Relaxed structures: Ti2Mo8AlNi

Hydrostatic pressure was applied to Ti2Mo8AlNi. The atoms and the lattice relaxed at each pressure.

Ti2Mo8AlNi (P-1), at 3 GPa, relaxed in r2SCAN:
{"group": "P-1", "cell": {"a": 5.029, "b": 6.344, "c": 6.812, "alpha": 103.6, "beta": 109.37, "gamma": 108.19}, "sites": [["Al", "1h", 0.5, 0.5, 0.5], ["Mo", "2i", 0.0176, 0.9248, 0.6652], ["Mo", "2i", 0.0237, 0.4197, 0.6659], ["Mo", "2i", 0.4976, 0.3287, 0.8284], ["Mo", "2i", 0.4984, 0.8354, 0.8312], ["Ni", "1f", 0.5, 0, 0.5], ["Ti", "2i", 0.0061, 0.2508, 0.005]]}

Ti2Mo8AlNi (P-1), at 3 GPa, relaxed in PBEsol:
{"group": "P-1", "cell": {"a": 5.008, "b": 6.289, "c": 6.753, "alpha": 103.56, "beta": 109.41, "gamma": 108.12}, "sites": [["Al", "1h", 0.5, 0.5, 0.5], ["Mo", "2i", 0.017, 0.9245, 0.6657], ["Mo", "2i", 0.0224, 0.4196, 0.6659], ["Mo", "2i", 0.4996, 0.1639, 0.1678], ["Mo", "2i", 0.4999, 0.3293, 0.8297], ["Ni", "1f", 0.5, 0, 0.5], ["Ti", "2i", 0.0058, 0.251, 0.0048]]}

Ti2Mo8AlNi (P-1), at 3 GPa, relaxed in HSE06:
{"group": "P-1", "cell": {"a": 4.993, "b": 6.326, "c": 6.821, "alpha": 103.72, "beta": 109.38, "gamma": 108.19}, "sites": [["Al", "1h", 0.5, 0.5, 0.5], ["Mo", "2i", 0.0192, 0.926, 0.6653], ["Mo", "2i", 0.0268, 0.4205, 0.6669], ["Mo", "2i", 0.4959, 0.3285, 0.8269], ["Mo", "2i", 0.4973, 0.836, 0.8304], ["Ni", "1f", 0.5, 0, 0.5], ["Ti", "2i", 0.0074, 0.2502, 0.006]]}

Ti2Mo8AlNi (P-1), at 6 GPa, relaxed in r2SCAN:
{"group": "P-1", "cell": {"a": 5.007, "b": 6.316, "c": 6.779, "alpha": 103.6, "beta": 109.34, "gamma": 108.19}, "sites": [["Al", "1h", 0.5, 0.5, 0.5], ["Mo", "2i", 0.0169, 0.9246, 0.6653], ["Mo", "2i", 0.0229, 0.4196, 0.6659], ["Mo", "2i", 0.4985, 0.3289, 0.8285], ["Mo", "2i", 0.4992, 0.8356, 0.8312], ["Ni", "1f", 0.5, 0, 0.5], ["Ti", "2i", 0.0062, 0.2509, 0.005]]}

Ti2Mo8AlNi (P-1), at 6 GPa, relaxed in PBEsol:
{"group": "P-1", "cell": {"a": 4.987, "b": 6.263, "c": 6.72, "alpha": 103.57, "beta": 109.39, "gamma": 108.12}, "sites": [["Al", "1h", 0.5, 0.5, 0.5], ["Mo", "2i", 0.0163, 0.9243, 0.6657], ["Mo", "2i", 0.0216, 0.4194, 0.6659], ["Mo", "2i", 0.499, 0.1637, 0.1678], ["Mo", "2i", 0.4993, 0.6705, 0.1702], ["Ni", "1f", 0.5, 0, 0.5], ["Ti", "2i", 0.0059, 0.2511, 0.0048]]}

Ti2Mo8AlNi (P-1), at 6 GPa, relaxed in HSE06:
{"group": "P-1", "cell": {"a": 4.971, "b": 6.301, "c": 6.789, "alpha": 103.72, "beta": 109.35, "gamma": 108.18}, "sites": [["Al", "1h", 0.5, 0.5, 0.5], ["Mo", "2i", 0.0186, 0.9257, 0.6653], ["Mo", "2i", 0.0259, 0.4203, 0.6669], ["Mo", "2i", 0.4969, 0.3288, 0.8271], ["Mo", "2i", 0.498, 0.8362, 0.8305], ["Ni", "1f", 0.5, 0, 0.5], ["Ti", "2i", 0.0074, 0.2503, 0.0061]]}

Ti2Mo8AlNi (P-1), at 9 GPa, relaxed in r2SCAN:
{"group": "P-1", "cell": {"a": 4.987, "b": 6.29, "c": 6.747, "alpha": 103.6, "beta": 109.33, "gamma": 108.2}, "sites": [["Al", "1h", 0.5, 0.5, 0.5], ["Mo", "2i", 0.0163, 0.9244, 0.6653], ["Mo", "2i", 0.0221, 0.4194, 0.6659], ["Mo", "2i", 0.4993, 0.3291, 0.8286], ["Mo", "2i", 0.4998, 0.8358, 0.8312], ["Ni", "1f", 0.5, 0, 0.5], ["Ti", "2i", 0.0062, 0.251, 0.0051]]}

Ti2Mo8AlNi (P-1), at 9 GPa, relaxed in PBEsol:
{"group": "P-1", "cell": {"a": 4.968, "b": 6.237, "c": 6.69, "alpha": 103.57, "beta": 109.38, "gamma": 108.12}, "sites": [["Al", "1h", 0.5, 0.5, 0.5], ["Mo", "2i", 0.0157, 0.9241, 0.6658], ["Mo", "2i", 0.0208, 0.4192, 0.666], ["Mo", "2i", 0.4984, 0.1635, 0.1678], ["Mo", "2i", 0.4985, 0.6704, 0.1701], ["Ni", "1f", 0.5, 0, 0.5], ["Ti", "2i", 0.006, 0.2512, 0.0049]]}

Ti2Mo8AlNi (P-1), at 9 GPa, relaxed in HSE06:
{"group": "P-1", "cell": {"a": 4.95, "b": 6.276, "c": 6.759, "alpha": 103.72, "beta": 109.33, "gamma": 108.18}, "sites": [["Al", "1h", 0.5, 0.5, 0.5], ["Mo", "2i", 0.0181, 0.9255, 0.6652], ["Mo", "2i", 0.0252, 0.4202, 0.6668], ["Mo", "2i", 0.4978, 0.329, 0.8272], ["Mo", "2i", 0.4987, 0.8363, 0.8305], ["Ni", "1f", 0.5, 0, 0.5], ["Ti", "2i", 0.0074, 0.2505, 0.0061]]}
